Relaxed structures: W3MoS8

One point defect at a time was put into W3MoS8: S vacancy (site 2 of 4); Mo interstitial. The perfect cell has 48 atoms. Its lattice was held, and the atoms relaxed.

A neutral S vacancy (site 2 of 4) in W3MoS8 (P-6m2), 48-atom cell, relaxed in PBE+D3(BJ) (VASP):
{"group": "P3m1", "cell": {"a": 6.305, "c": 24.229}, "sites": [["Mo", "1b", "1/3", "2/3", 0.5002], ["Mo", "3d", "1/3", "1/6", 0.5002], ["S", "1a", 0, 0, 0.0653], ["S", "1a", 0, 0, 0.4356], ["S", "1a", 0, 0, 0.5647], ["S", "1b", "1/3", "2/3", 0.1852], ["S", "1b", "1/3", "2/3", 0.3153], ["S", "1b", "1/3", "2/3", 0.6851], ["S", "1b", "1/3", "2/3", 0.8151], ["S", "3d", 0, 0.5, 0.5647], ["S", "3d", 0.0015, 0.5008, 0.9347], ["S", "3d", 0.3327, 0.1663, 0.8151], ["S", "3d", 0.3333, 0.1667, 0.3153], ["S", "3d", 0.3334, 0.1667, 0.1853], ["S", "3d", 0.3335, 0.1668, 0.685], ["S", "3d", 0.5, 0, 0.4356], ["S", "3d", 0.503, 0.006, 0.0637], ["W", "1a", 0, 0, 0.2503], ["W", "1a", 0, 0, 0.7499], ["W", "1b", "1/3", "2/3", 0.9994], ["W", "3d", 0.3241, 0.1621, 0.9995], ["W", "3d", 0.5, 0, 0.2503], ["W", "3d", 0.5, 0, 0.7501]]}

A neutral Mo interstitial in W3MoS8 (P-6m2), 48-atom cell, spin-polarized, relaxed in PBE+D3(BJ) (VASP):
49
Lattice="6.3045 0 0 -3.1523 5.4599 0 0 0 24.2286" pbc="T T T"
W -0.831 2.272 0.008
W 2.389 2.275 0.01
W -2.371 5.023 0.031
W 0.782 5.066 0.008
S 0.782 1.433 1.609
S 3.933 1.384 1.613
S -0.744 4.084 1.601
S 2.315 4.088 1.609
Mo -2.354 5.014 3.071
S 2.434 0.48 4.535
S 5.493 0.483 4.542
S 3.966 3.134 4.535
S 0.815 3.184 4.53
W -0.725 2.296 6.136
W 2.359 2.293 6.133
W -2.337 5.004 6.112
W 0.814 4.962 6.136
S 2.381 0.447 7.69
S 5.555 0.447 7.691
S 0.818 3.182 7.744
S 3.968 3.196 7.69
S -0.009 1.838 10.628
S 3.144 1.839 10.626
S -1.585 4.569 10.627
S 1.568 4.57 10.628
Mo -0.007 0.018 12.189
Mo 3.145 0.018 12.188
Mo -1.583 2.749 12.188
Mo 1.569 2.749 12.187
S 3.147 1.837 13.75
S -0.005 1.838 13.751
S -1.581 4.567 13.751
S 1.571 4.567 13.751
S -1.49 2.694 16.592
S 1.663 2.694 16.592
S -3.066 5.425 16.591
S 0.086 5.425 16.592
W 0.089 1.783 18.166
W 3.241 1.783 18.167
W -1.488 4.514 18.165
W 1.665 4.513 18.166
S -1.486 2.694 19.738
S 1.666 2.693 19.74
S -3.062 5.423 19.739
S 0.089 5.422 19.738
S 3.93 1.386 22.629
S 0.78 1.372 22.682
S -0.807 4.121 22.681
S 2.367 4.12 22.682
